Relaxed structures: InGa2P3

Hydrostatic pressure was applied to InGa2P3. The atoms and the lattice relaxed at each pressure.

InGa2P3 (I-4m2), relaxed in LDA (GPAW):
{"group": "I-4m2", "cell": {"a": 3.927, "c": 16.727}, "sites": [["Ga", "4e", 0, 0, 0.1705], ["In", "2b", 0, 0, 0.5], ["P", "2d", 0, 0.5, 0.75], ["P", "4f", 0, 0.5, 0.0916]]}

InGa2P3 (I-4m2), relaxed in GAM (VASP):
{"group": "I-4m2", "cell": {"a": 3.992, "c": 17.029}, "sites": [["Ga", "4e", 0, 0, 0.1705], ["In", "2b", 0, 0, 0.5], ["P", "2d", 0, 0.5, 0.75], ["P", "4f", 0, 0.5, 0.0919]]}

InGa2P3 (I-4m2), relaxed in CAM-B3LYP (VASP):
{"group": "I-4m2", "cell": {"a": 3.876, "c": 17.196}, "sites": [["Ga", "4e", 0, 0, 0.1707], ["In", "2b", 0, 0, 0.5], ["P", "2d", 0, 0.5, 0.75], ["P", "4f", 0, 0.5, 0.0921]]}

InGa2P3 (I-4m2), at 2 GPa, relaxed in r2SCAN (VASP):
{"group": "I-4m2", "cell": {"a": 3.92, "c": 16.763}, "sites": [["Ga", "4e", 0, 0, 0.171], ["In", "2b", 0, 0, 0.5], ["P", "2d", 0, 0.5, 0.75], ["P", "4f", 0, 0.5, 0.093]]}

InGa2P3 (I-4m2), at 2 GPa, relaxed in PBEsol (VASP):
{"group": "I-4m2", "cell": {"a": 3.908, "c": 16.688}, "sites": [["Ga", "4e", 0, 0, 0.171], ["In", "2b", 0, 0, 0.5], ["P", "2d", 0, 0.5, 0.75], ["P", "4f", 0, 0.5, 0.0929]]}

InGa2P3 (I-4m2), at 2 GPa, relaxed in LDA (GPAW):
{"group": "I-4m2", "cell": {"a": 3.898, "c": 16.605}, "sites": [["Ga", "4e", 0, 0, 0.1705], ["In", "2b", 0, 0, 0.5], ["P", "2d", 0, 0.5, 0.75], ["P", "4f", 0, 0.5, 0.0917]]}

InGa2P3 (I-4m2), at 2 GPa, relaxed in GAM (VASP):
{"group": "I-4m2", "cell": {"a": 3.956, "c": 16.884}, "sites": [["Ga", "4e", 0, 0, 0.1706], ["In", "2b", 0, 0, 0.5], ["P", "2d", 0, 0.5, 0.75], ["P", "4f", 0, 0.5, 0.092]]}

InGa2P3 (I-4m2), at 2 GPa, relaxed in HSE06 (VASP):
{"group": "I-4m2", "cell": {"a": 3.921, "c": 16.781}, "sites": [["Ga", "4e", 0, 0, 0.1709], ["In", "2b", 0, 0, 0.5], ["P", "2d", 0, 0.5, 0.75], ["P", "4f", 0, 0.5, 0.0926]]}

InGa2P3 (I-4m2), at 4 GPa, relaxed in r2SCAN (VASP):
{"group": "I-4m2", "cell": {"a": 3.891, "c": 16.647}, "sites": [["Ga", "4e", 0, 0, 0.1711], ["In", "2b", 0, 0, 0.5], ["P", "2d", 0, 0.5, 0.75], ["P", "4f", 0, 0.5, 0.0931]]}

InGa2P3 (I-4m2), at 4 GPa, relaxed in PBEsol (VASP):
{"group": "I-4m2", "cell": {"a": 3.879, "c": 16.571}, "sites": [["Ga", "4e", 0, 0, 0.1711], ["In", "2b", 0, 0, 0.5], ["P", "2d", 0, 0.5, 0.75], ["P", "4f", 0, 0.5, 0.093]]}

InGa2P3 (I-4m2), at 4 GPa, relaxed in LDA (GPAW):
{"group": "I-4m2", "cell": {"a": 3.871, "c": 16.495}, "sites": [["Ga", "4e", 0, 0, 0.1706], ["In", "2b", 0, 0, 0.5], ["P", "2d", 0, 0.5, 0.75], ["P", "4f", 0, 0.5, 0.0918]]}

InGa2P3 (I-4m2), at 4 GPa, relaxed in GAM (VASP):
{"group": "I-4m2", "cell": {"a": 3.925, "c": 16.758}, "sites": [["Ga", "4e", 0, 0, 0.1706], ["In", "2b", 0, 0, 0.5], ["P", "2d", 0, 0.5, 0.75], ["P", "4f", 0, 0.5, 0.0921]]}

InGa2P3 (I-4m2), at 4 GPa, relaxed in HSE06 (VASP):
{"group": "I-4m2", "cell": {"a": 3.893, "c": 16.668}, "sites": [["Ga", "4e", 0, 0, 0.1709], ["In", "2b", 0, 0, 0.5], ["P", "2d", 0, 0.5, 0.75], ["P", "4f", 0, 0.5, 0.0927]]}

InGa2P3 (I-4m2), at 8 GPa, relaxed in r2SCAN (VASP):
{"group": "I-4m2", "cell": {"a": 3.842, "c": 16.443}, "sites": [["Ga", "4e", 0, 0, 0.1712], ["In", "2b", 0, 0, 0.5], ["P", "2d", 0, 0.5, 0.75], ["P", "4f", 0, 0.5, 0.0933]]}

InGa2P3 (I-4m2), at 8 GPa, relaxed in PBEsol (VASP):
{"group": "I-4m2", "cell": {"a": 3.828, "c": 16.369}, "sites": [["Ga", "4e", 0, 0, 0.1712], ["In", "2b", 0, 0, 0.5], ["P", "2d", 0, 0.5, 0.75], ["P", "4f", 0, 0.5, 0.0933]]}

InGa2P3 (I-4m2), at 8 GPa, relaxed in LDA (GPAW):
{"group": "I-4m2", "cell": {"a": 3.824, "c": 16.303}, "sites": [["Ga", "4e", 0, 0, 0.1706], ["In", "2b", 0, 0, 0.5], ["P", "2d", 0, 0.5, 0.75], ["P", "4f", 0, 0.5, 0.0919]]}

InGa2P3 (I-4m2), at 8 GPa, relaxed in GAM (VASP):
{"group": "I-4m2", "cell": {"a": 3.87, "c": 16.536}, "sites": [["Ga", "4e", 0, 0, 0.1707], ["In", "2b", 0, 0, 0.5], ["P", "2d", 0, 0.5, 0.75], ["P", "4f", 0, 0.5, 0.0923]]}

InGa2P3 (I-4m2), at 8 GPa, relaxed in HSE06 (VASP):
{"group": "I-4m2", "cell": {"a": 3.841, "c": 16.464}, "sites": [["Ga", "4e", 0, 0, 0.171], ["In", "2b", 0, 0, 0.5], ["P", "2d", 0, 0.5, 0.75], ["P", "4f", 0, 0.5, 0.0929]]}

InGa2P3 (I-4m2), at 8 GPa, relaxed in CAM-B3LYP (VASP):
{"group": "I-4m2", "cell": {"a": 3.767, "c": 16.846}, "sites": [["Ga", "4e", 0, 0, 0.1708], ["In", "2b", 0, 0, 0.5], ["P", "2d", 0, 0.5, 0.75], ["P", "4f", 0, 0.5, 0.0925]]}
